Relaxed structures: KIn2ClBr2

One point defect at a time was put into KIn2ClBr2: K vacancy; Br vacancy. The perfect cell has 30 atoms. Its lattice was held, and the atoms relaxed.

KIn2ClBr2 (I4/mmm), relaxed in r2SCAN (VASP):
{"group": "I4/mmm", "cell": {"a": 4.618, "c": 19.679}, "sites": [["Br", "4e", 0, 0, 0.1648], ["Cl", "2b", 0, 0, 0.5], ["In", "4e", 0, 0, 0.3378], ["K", "2a", 0, 0, 0]]}

A neutral K vacancy in KIn2ClBr2 (I4/mmm), 30-atom cell, relaxed in r2SCAN (VASP):
{"group": "I4/m", "cell": {"a": 10.326, "c": 19.679}, "sites": [["Br", "4e", 0, 0, 0.17], ["Br", "16i", 0.0998, 0.6995, 0.333], ["Cl", "2b", 0, 0, 0.5], ["Cl", "8h", 0.1042, 0.6763, 0], ["In", "4e", 0, 0, 0.3376], ["In", "16i", 0.0968, 0.7018, 0.1547], ["K", "8h", 0.1128, 0.7025, 0.5]]}

A neutral K vacancy in KIn2ClBr2 (I4/mmm), 30-atom cell, relaxed in PBEsol (GPAW):
{"group": "I4/m", "cell": {"a": 10.137, "c": 19.3}, "sites": [["Br", "4e", 0, 0, 0.1701], ["Br", "16i", 0.0999, 0.6996, 0.3311], ["Cl", "2b", 0, 0, 0.5], ["Cl", "8h", 0.1039, 0.6786, 0], ["In", "4e", 0, 0, 0.3376], ["In", "16i", 0.0975, 0.7022, 0.1555], ["K", "8h", 0.1123, 0.7015, 0.5]]}

A neutral Br vacancy in KIn2ClBr2 (I4/mmm), 30-atom cell, relaxed in r2SCAN (VASP):
{"group": "I4", "cell": {"a": 10.326, "c": 19.679}, "sites": [["Br", "2a", 0, 0, 0.7542], ["Br", "8c", 0.078, 0.6825, 0.9344], ["Br", "8c", 0.1003, 0.7081, 0.268], ["Cl", "2a", 0, 0, 0.0835], ["Cl", "8c", 0.0982, 0.701, 0.5967], ["In", "2a", 0, 0, 0.3053], ["In", "2a", 0, 0, 0.9355], ["In", "8c", 0.0949, 0.7203, 0.4374], ["In", "8c", 0.096, 0.6999, 0.7629], ["K", "2a", 0, 0, 0.5906], ["K", "8c", 0.0975, 0.7033, 0.1001]]}

A neutral Br vacancy in KIn2ClBr2 (I4/mmm), 30-atom cell, relaxed in PBEsol (GPAW):
{"group": "I4", "cell": {"a": 10.137, "c": 19.3}, "sites": [["Br", "2a", 0, 0, 0.7582], ["Br", "8c", 0.0797, 0.6836, 0.9317], ["Br", "8c", 0.1012, 0.7113, 0.2694], ["Cl", "2a", 0, 0, 0.0851], ["Cl", "8c", 0.0987, 0.7014, 0.5959], ["In", "2a", 0, 0, 0.3128], ["In", "2a", 0, 0, 0.9342], ["In", "8c", 0.095, 0.6977, 0.7626], ["In", "8c", 0.0988, 0.7248, 0.4371], ["K", "2a", 0, 0, 0.592], ["K", "8c", 0.097, 0.7038, 0.0994]]}
